Ru2CTe (Pmn21)

The starting structure is that of RuP (Pnma), with P replaced by equal parts of C and Te in one ordered arrangement.

We optimised the atoms and lattice with plane-wave PBE in VASP, keeping the symmetry. We then ran LAK (VASP) on the result. For comparison we relaxed it with the machine-learned potential PET-OMAD-S.

Computing times, on virtual CPUs of a shared server
Method | k-points | One run
PBE (VASP) | 12×5×7 | 4.8 min on 1 CPU
LAK (VASP) | 12×5×7 | 5.9 min on 2 CPUs
PET-OMAD-S | n/a | under 1 s on 1 CPU
One run is the wall time to compute the 8-atom cell from scratch, at fixed geometry with those k-points, plus any analysis of its bands, orbitals and charges, which differs between methods.

A machine-learned potential finds that this structure, once disturbed, distorts and gains at least 8 meV per atom. The density of states is a broadened average over interpolated bands, and can be 20% or more from the value at the Fermi level itself. The formation energy's elemental references include diamond-cubic C.

Property | Method and value
Formation energy (eV/atom) | PBE gives 0.314, PET-OMAD-S gives 0.308
Volume per atom (Å³) | PBE gives 15.64, PET-OMAD-S gives 15.17
Density of states at E_F (states/eV per atom) | PBE gives 0.58, LAK gives 0.47

It has no band gap in PBE, and the states at the Fermi level are mainly Ru d.

At 0 K, PET-OMAD-S finds almost no stiffness against one strain. In PBE it is unstable against its elements.

{"space_group": "Pmn21 (No. 31)", "abc_angstrom": [3.044, 7.476, 5.499], "angles": [90, 90, 90], "sites": [["C", "2a", 0, 0.0901, 0.3911], ["Ru", "2a", 0, 0.7205, 0.8734], ["Ru", "2a", 0, 0.0675, 0.7441], ["Te", "2a", 0, 0.3707, 0.9914]]}